Relaxed structures: PtPdNi2Ge4

Biaxial strain was applied to PtPdNi2Ge4 in the (001) plane. Positive strain is tensile. Indices refer to the conventional cell of the ordered crystal (Pm). The atoms and the rest of the lattice relaxed, so that the only stress is the imposed one.

PtPdNi2Ge4 (Pm), relaxed in r2SCAN (VASP):
{"group": "Pm", "cell": {"a": 5.54, "b": 3.562, "c": 6.039, "beta": 90.06}, "sites": [["Ge", "1a", 0.1917, 0, 0.4165], ["Ge", "1a", 0.6788, 0, 0.0867], ["Ge", "1b", 0.3067, 0.5, 0.9147], ["Ge", "1b", 0.8215, 0.5, 0.5883], ["Ni", "1a", 0.0005, 0, 0.8062], ["Ni", "1b", 0.4999, 0.5, 0.3071], ["Pd", "1a", 0.5077, 0, 0.6897], ["Pt", "1b", 0.993, 0.5, 0.1908]]}

PtPdNi2Ge4 (Pm), -2% biaxial strain in the (001) plane, relaxed in r2SCAN (VASP):
{"group": "Pm", "cell": {"a": 5.43, "b": 3.491, "c": 6.173, "beta": 90.05}, "sites": [["Ge", "1a", 0.1953, 0, 0.4185], ["Ge", "1a", 0.6757, 0, 0.0823], ["Ge", "1b", 0.3041, 0.5, 0.9169], ["Ge", "1b", 0.8238, 0.5, 0.5843], ["Ni", "1a", 0.0011, 0, 0.8059], ["Ni", "1b", 0.4993, 0.5, 0.3078], ["Pd", "1a", 0.5079, 0, 0.6917], ["Pt", "1b", 0.9927, 0.5, 0.1928]]}

PtPdNi2Ge4 (Pm), -2% biaxial strain in the (001) plane, relaxed in PBEsol (VASP):
{"group": "Pm", "cell": {"a": 5.412, "b": 3.485, "c": 6.115, "beta": 90.02}, "sites": [["Ge", "1a", 0.1941, 0, 0.417], ["Ge", "1a", 0.6732, 0, 0.084], ["Ge", "1b", 0.3058, 0.5, 0.914], ["Ge", "1b", 0.8256, 0.5, 0.5863], ["Ni", "1a", 0.0023, 0, 0.8092], ["Ni", "1b", 0.4979, 0.5, 0.3107], ["Pd", "1a", 0.51, 0, 0.6889], ["Pt", "1b", 0.9911, 0.5, 0.1899]]}

PtPdNi2Ge4 (Pm), -1% biaxial strain in the (001) plane, relaxed in r2SCAN (VASP):
{"group": "Pm", "cell": {"a": 5.485, "b": 3.527, "c": 6.105, "beta": 90.05}, "sites": [["Ge", "1a", 0.1935, 0, 0.4174], ["Ge", "1a", 0.6772, 0, 0.0845], ["Ge", "1b", 0.3055, 0.5, 0.9157], ["Ge", "1b", 0.8227, 0.5, 0.5862], ["Ni", "1a", 0.0009, 0, 0.8061], ["Ni", "1b", 0.4994, 0.5, 0.3076], ["Pd", "1a", 0.5079, 0, 0.6906], ["Pt", "1b", 0.9928, 0.5, 0.1917]]}

PtPdNi2Ge4 (Pm), -1% biaxial strain in the (001) plane, relaxed in PBEsol (VASP):
{"group": "Pm", "cell": {"a": 5.467, "b": 3.52, "c": 6.043, "beta": 90.02}, "sites": [["Ge", "1a", 0.1925, 0, 0.4158], ["Ge", "1a", 0.6745, 0, 0.0865], ["Ge", "1b", 0.307, 0.5, 0.9126], ["Ge", "1b", 0.8245, 0.5, 0.5885], ["Ni", "1a", 0.0024, 0, 0.8094], ["Ni", "1b", 0.4977, 0.5, 0.3105], ["Pd", "1a", 0.5103, 0, 0.6878], ["Pt", "1b", 0.991, 0.5, 0.1888]]}

PtPdNi2Ge4 (Pm), +1% biaxial strain in the (001) plane, relaxed in r2SCAN (VASP):
{"group": "Pm", "cell": {"a": 5.596, "b": 3.598, "c": 5.974, "beta": 90.07}, "sites": [["Ge", "1a", 0.19, 0, 0.4157], ["Ge", "1a", 0.6804, 0, 0.0891], ["Ge", "1b", 0.3078, 0.5, 0.9135], ["Ge", "1b", 0.8205, 0.5, 0.5903], ["Ni", "1a", 0.9999, 0, 0.8062], ["Ni", "1b", 0.5007, 0.5, 0.3067], ["Pd", "1a", 0.5075, 0, 0.6888], ["Pt", "1b", 0.9933, 0.5, 0.1898]]}

PtPdNi2Ge4 (Pm), +1% biaxial strain in the (001) plane, relaxed in PBEsol (VASP):
{"group": "Pm", "cell": {"a": 5.577, "b": 3.591, "c": 5.906, "beta": 90.04}, "sites": [["Ge", "1a", 0.1895, 0, 0.4137], ["Ge", "1a", 0.6776, 0, 0.0914], ["Ge", "1b", 0.309, 0.5, 0.9101], ["Ge", "1b", 0.8223, 0.5, 0.593], ["Ni", "1a", 0.0022, 0, 0.8092], ["Ni", "1b", 0.498, 0.5, 0.3097], ["Pd", "1a", 0.5105, 0, 0.6861], ["Pt", "1b", 0.9908, 0.5, 0.1869]]}

PtPdNi2Ge4 (Pm), +2% biaxial strain in the (001) plane, relaxed in r2SCAN (VASP):
{"group": "Pm", "cell": {"a": 5.651, "b": 3.634, "c": 5.91, "beta": 90.08}, "sites": [["Ge", "1a", 0.1885, 0, 0.4147], ["Ge", "1a", 0.6819, 0, 0.0914], ["Ge", "1b", 0.3086, 0.5, 0.9123], ["Ge", "1b", 0.8196, 0.5, 0.5923], ["Ni", "1a", 0.9992, 0, 0.806], ["Ni", "1b", 0.5017, 0.5, 0.3063], ["Pd", "1a", 0.5072, 0, 0.6881], ["Pt", "1b", 0.9934, 0.5, 0.1889]]}

PtPdNi2Ge4 (Pm), +2% biaxial strain in the (001) plane, relaxed in PBEsol (VASP):
{"group": "Pm", "cell": {"a": 5.633, "b": 3.627, "c": 5.836, "beta": 90.05}, "sites": [["Ge", "1a", 0.1881, 0, 0.4125], ["Ge", "1a", 0.6792, 0, 0.0942], ["Ge", "1b", 0.3098, 0.5, 0.9086], ["Ge", "1b", 0.8214, 0.5, 0.5954], ["Ni", "1a", 0.0019, 0, 0.809], ["Ni", "1b", 0.4986, 0.5, 0.3094], ["Pd", "1a", 0.5106, 0, 0.6852], ["Pt", "1b", 0.9906, 0.5, 0.1857]]}

PtPdNi2Ge4 (Pm), +2% biaxial strain in the (001) plane, other dimensions held, relaxed in r2SCAN (VASP):
{"group": "Pm", "cell": {"a": 5.651, "b": 3.634, "c": 6.039, "beta": 90.06}, "sites": [["Ge", "1a", 0.1914, 0, 0.4154], ["Ge", "1a", 0.6838, 0, 0.0889], ["Ge", "1b", 0.3053, 0.5, 0.9136], ["Ge", "1b", 0.818, 0.5, 0.5898], ["Ni", "1a", 0.9979, 0, 0.8045], ["Ni", "1b", 0.5031, 0.5, 0.3051], ["Pd", "1a", 0.5052, 0, 0.6909], ["Pt", "1b", 0.9953, 0.5, 0.1919]]}

PtPdNi2Ge4 (Pm), +2% biaxial strain in the (001) plane, other dimensions held, relaxed in PBEsol (VASP):
{"group": "Pm", "cell": {"a": 5.633, "b": 3.627, "c": 5.974, "beta": 90.03}, "sites": [["Ge", "1a", 0.1913, 0, 0.4131], ["Ge", "1a", 0.6809, 0, 0.0911], ["Ge", "1b", 0.3063, 0.5, 0.9101], ["Ge", "1b", 0.8198, 0.5, 0.5924], ["Ni", "1a", 0.0002, 0, 0.8079], ["Ni", "1b", 0.5004, 0.5, 0.3084], ["Pd", "1a", 0.5083, 0, 0.6881], ["Pt", "1b", 0.9927, 0.5, 0.1889]]}
